Relaxed structures: Ti3HfCN3

A uniaxial stress strained Ti3HfCN3 along [110]. Positive strain is tensile. The atoms and the rest of the lattice relaxed, so that the only stress is the imposed one.

Ti3HfCN3 (P4/mmm), relaxed in PBEsol:
{"group": "P4/mmm", "cell": {"a": 4.306, "c": 4.346}, "sites": [["C", "1b", 0, 0, 0.5], ["Hf", "1a", 0, 0, 0], ["N", "1d", 0.5, 0.5, 0.5], ["N", "2f", 0, 0.5, 0], ["Ti", "1c", 0.5, 0.5, 0], ["Ti", "2e", 0, 0.5, 0.5]]}

Ti3HfCN3 (P4/mmm), relaxed in HSE06:
{"group": "P4/mmm", "cell": {"a": 4.317, "c": 4.354}, "sites": [["C", "1b", 0, 0, 0.5], ["Hf", "1a", 0, 0, 0], ["N", "1d", 0.5, 0.5, 0.5], ["N", "2f", 0, 0.5, 0], ["Ti", "1c", 0.5, 0.5, 0], ["Ti", "2e", 0, 0.5, 0.5]]}

Ti3HfCN3 (P4/mmm), +1.5% uniaxial strain along [110], relaxed in r2SCAN:
{"group": "Cmmm", "cell": {"a": 6.106, "b": 6.22, "c": 4.366}, "sites": [["C", "2d", 0, 0, 0.5], ["Hf", "2a", 0, 0, 0], ["N", "2c", 0, 0.5, 0.5], ["N", "4e", 0.25, 0.25, 0], ["Ti", "2b", 0, 0.5, 0], ["Ti", "4f", 0.25, 0.25, 0.5]]}

Ti3HfCN3 (P4/mmm), +1.5% uniaxial strain along [110], relaxed in PBEsol:
{"group": "Cmmm", "cell": {"a": 6.065, "b": 6.181, "c": 4.334}, "sites": [["C", "2d", 0, 0, 0.5], ["Hf", "2a", 0, 0, 0], ["N", "2c", 0, 0.5, 0.5], ["N", "4e", 0.25, 0.25, 0], ["Ti", "2b", 0, 0.5, 0], ["Ti", "4f", 0.25, 0.25, 0.5]]}

Ti3HfCN3 (P4/mmm), +1.5% uniaxial strain along [110], relaxed in HSE06:
{"group": "Cmmm", "cell": {"a": 6.08, "b": 6.197, "c": 4.345}, "sites": [["C", "2d", 0, 0, 0.5], ["Hf", "2a", 0, 0, 0], ["N", "2c", 0, 0.5, 0.5], ["N", "4e", 0.25, 0.25, 0], ["Ti", "2b", 0, 0.5, 0], ["Ti", "4f", 0.25, 0.25, 0.5]]}

Ti3HfCN3 (P4/mmm), +3% uniaxial strain along [110], relaxed in r2SCAN:
{"group": "Cmmm", "cell": {"a": 6.087, "b": 6.312, "c": 4.351}, "sites": [["C", "2d", 0, 0, 0.5], ["Hf", "2a", 0, 0, 0], ["N", "2c", 0, 0.5, 0.5], ["N", "4e", 0.25, 0.25, 0], ["Ti", "2b", 0, 0.5, 0], ["Ti", "4f", 0.25, 0.25, 0.5]]}

Ti3HfCN3 (P4/mmm), +3% uniaxial strain along [110], relaxed in PBEsol:
{"group": "Cmmm", "cell": {"a": 6.042, "b": 6.273, "c": 4.321}, "sites": [["C", "2d", 0, 0, 0.5], ["Hf", "2a", 0, 0, 0], ["N", "2c", 0, 0.5, 0.5], ["N", "4e", 0.25, 0.25, 0], ["Ti", "2b", 0, 0.5, 0], ["Ti", "4f", 0.25, 0.25, 0.5]]}

Ti3HfCN3 (P4/mmm), +3% uniaxial strain along [110], relaxed in HSE06:
{"group": "Cmmm", "cell": {"a": 6.057, "b": 6.288, "c": 4.335}, "sites": [["C", "2d", 0, 0, 0.5], ["Hf", "2a", 0, 0, 0], ["N", "2c", 0, 0.5, 0.5], ["N", "4e", 0.25, 0.25, 0], ["Ti", "2b", 0, 0.5, 0], ["Ti", "4f", 0.25, 0.25, 0.5]]}

Ti3HfCN3 (P4/mmm), +4.5% uniaxial strain along [110], relaxed in r2SCAN:
{"group": "Cmmm", "cell": {"a": 6.07, "b": 6.404, "c": 4.334}, "sites": [["C", "2d", 0, 0, 0.5], ["Hf", "2a", 0, 0, 0], ["N", "2c", 0, 0.5, 0.5], ["N", "4e", 0.25, 0.25, 0], ["Ti", "2b", 0, 0.5, 0], ["Ti", "4f", 0.25, 0.25, 0.5]]}

Ti3HfCN3 (P4/mmm), +4.5% uniaxial strain along [110], relaxed in PBEsol:
{"group": "Cmmm", "cell": {"a": 6.022, "b": 6.364, "c": 4.306}, "sites": [["C", "2d", 0, 0, 0.5], ["Hf", "2a", 0, 0, 0], ["N", "2c", 0, 0.5, 0.5], ["N", "4e", 0.25, 0.25, 0], ["Ti", "2b", 0, 0.5, 0], ["Ti", "4f", 0.25, 0.25, 0.5]]}

Ti3HfCN3 (P4/mmm), +4.5% uniaxial strain along [110], relaxed in HSE06:
{"group": "Cmmm", "cell": {"a": 6.036, "b": 6.38, "c": 4.324}, "sites": [["C", "2d", 0, 0, 0.5], ["Hf", "2a", 0, 0, 0], ["N", "2c", 0, 0.5, 0.5], ["N", "4e", 0.25, 0.25, 0], ["Ti", "2b", 0, 0.5, 0], ["Ti", "4f", 0.25, 0.25, 0.5]]}

Ti3HfCN3 (P4/mmm), +4.5% uniaxial strain along [110], other dimensions held, relaxed in r2SCAN:
{"group": "Cmmm", "cell": {"a": 6.128, "b": 6.404, "c": 4.379}, "sites": [["C", "2d", 0, 0, 0.5], ["Hf", "2a", 0, 0, 0], ["N", "2c", 0, 0.5, 0.5], ["N", "4e", 0.25, 0.25, 0], ["Ti", "2b", 0, 0.5, 0], ["Ti", "4f", 0.25, 0.25, 0.5]]}

Ti3HfCN3 (P4/mmm), +4.5% uniaxial strain along [110], other dimensions held, relaxed in PBEsol:
{"group": "Cmmm", "cell": {"a": 6.09, "b": 6.364, "c": 4.346}, "sites": [["C", "2d", 0, 0, 0.5], ["Hf", "2a", 0, 0, 0], ["N", "2c", 0, 0.5, 0.5], ["N", "4e", 0.25, 0.25, 0], ["Ti", "2b", 0, 0.5, 0], ["Ti", "4f", 0.25, 0.25, 0.5]]}

Ti3HfCN3 (P4/mmm), +4.5% uniaxial strain along [110], other dimensions held, relaxed in HSE06:
{"group": "Cmmm", "cell": {"a": 6.105, "b": 6.38, "c": 4.354}, "sites": [["C", "2d", 0, 0, 0.5], ["Hf", "2a", 0, 0, 0], ["N", "2c", 0, 0.5, 0.5], ["N", "4e", 0.25, 0.25, 0], ["Ti", "2b", 0, 0.5, 0], ["Ti", "4f", 0.25, 0.25, 0.5]]}
